Monoclinic HfMoS4 from first principles

HfMoS4 was built from HfTiS4 (P2/m; itself made from HfS2 by substitution) by replacing Ti by Mo.

PBE+D3(BJ): plane-wave DFT (VASP), gave the structure

Computing times, on virtual CPUs of a shared server
Method | k-points | One run
PBE+D3(BJ) (VASP) | 6×10×6 | 2.1 min on 1 CPU
One run is the wall time to compute the 6-atom cell from scratch, at fixed geometry with those k-points, plus any analysis of its bands, orbitals and charges, which differs between methods.

A machine-learned potential finds that this structure, once disturbed, distorts and gains at least 24 meV per atom. The density of states is a broadened average over interpolated bands, and can be 20% or more from the value at the Fermi level itself. The formation energy's elemental references include the S8 molecule.

The crystal is monoclinic (P2/m). Its primitive cell in extended XYZ format, in Å:
6
Lattice="5.6898 0 0.0161 0 3.365 0 0.0175 0 5.8571" pbc="T T T"
S 1.542 1.682 1.032
S 4.165 1.682 4.841
S 1.52 0 3.842
S 4.187 0 2.031
Mo 0.009 1.682 2.929
Hf 0 0 0

Property | PBE+D3(BJ)
Formation energy (eV/atom) | −1.128
Volume per atom (Å³) | 18.69
Density of states at E_F (states/eV per atom) | 0.56
Highest phonon at Γ (cm⁻¹) | 361

It has no band gap in PBE+D3(BJ), and the states at the Fermi level are mainly Mo d and S p.

At 0 K, PBE+D3(BJ) finds no imaginary vibration at the zone centre.